Tetragonal Y2ZrInN from first principles

Y2ZrInN was built from Y2HfInN (P4/mmm) by replacing Hf by Zr.

How was it computed?
We optimised the atoms and lattice with plane-wave r2SCAN in our DFT code, keeping the symmetry. For comparison we relaxed it with PBEsol (our DFT code).

Computing times, on virtual CPUs of a shared AMD EPYC server
Method | k-points | One run
r2SCAN (our DFT code) | 8×8×9 | 32 s on 1 CPU
r2SCAN (VASP) | 8×8×9 | not given
PBEsol (our DFT code) | 8×8×9 | 21 s on 1 CPU
r2SCAN+SOC (VASP) | 8×8×9 | not given
r2SCAN+rVV10 (our DFT code) | 8×8×9 | 26 s on 1 CPU
TM (VASP) | 8×8×9 | not given
HSE06 (our DFT code) | 7×7×7 | 26 s on 4 CPUs
HSE12s (our DFT code) | 5×5×5 | 25 s on 2 CPUs
One run is the wall time to compute the 5-atom cell from scratch, at fixed geometry with those k-points, plus any analysis of its bands, orbitals and charges, which differs between methods.

The plasma energy is the unscreened one, from the bands' slopes on the Fermi surface, which was sampled on a fine grid of its own, and not on the k-mesh. It is not the plasmon's energy, which is shifted by transitions between bands. Among metals that have been measured, Drude fits to optical data mostly come within 10% of such values for simple and noble metals. They are up to about 40% lower for transition metals and their compounds, and lower still for strongly correlated ones. The mean over directions is a root mean square. The product ρλ of resistivity and mean free path follows from the Fermi surface alone, which was sampled on a fine grid of its own, and not on the k-mesh. It assumes one mean free path λ for all electrons, and gives neither ρ nor λ by itself. The smaller it is, the less resistivity a thin film's or wire's surfaces add. As a guide to real films it is rough: among metals that have been measured, fits to resistivity against thickness match it for some, and are larger for most, at times tenfold. The mean over directions is a harmonic one.

Where are the atoms?
The crystal is tetragonal (P4/mmm). Its primitive cell in extended XYZ format, in Å:
5
Lattice="4.8083 0 0 0 4.8083 0 0 0 4.511" pbc="T T T"
N 0 0 2.256
Y 0 2.404 2.256
Y 2.404 0 2.256
In 2.404 2.404 0
Zr 0 0 0

What does the calculation predict?
Property | r2SCAN | PBEsol
Formation energy (eV/atom) | −1.086 | −1.043
Volume per atom (Å³) | 20.86 | 20.23
Drude plasma energy (mean over directions), in eV | 3.77 | 3.74
Resistivity times mean free path, ρλ (mean over directions), in 10⁻¹⁶ Ω m² | 16.0 | 16.1

It has no band gap in r2SCAN, and the states at the Fermi level are mainly Zr d and Y d. It has none in HSE06 either.

What is known of its stability?
At 0 K, PBEsol finds no imaginary vibration in a supercell of 135 atoms, though the machine-learned potential SevenNet-0 finds a vibration that is very soft or unstable.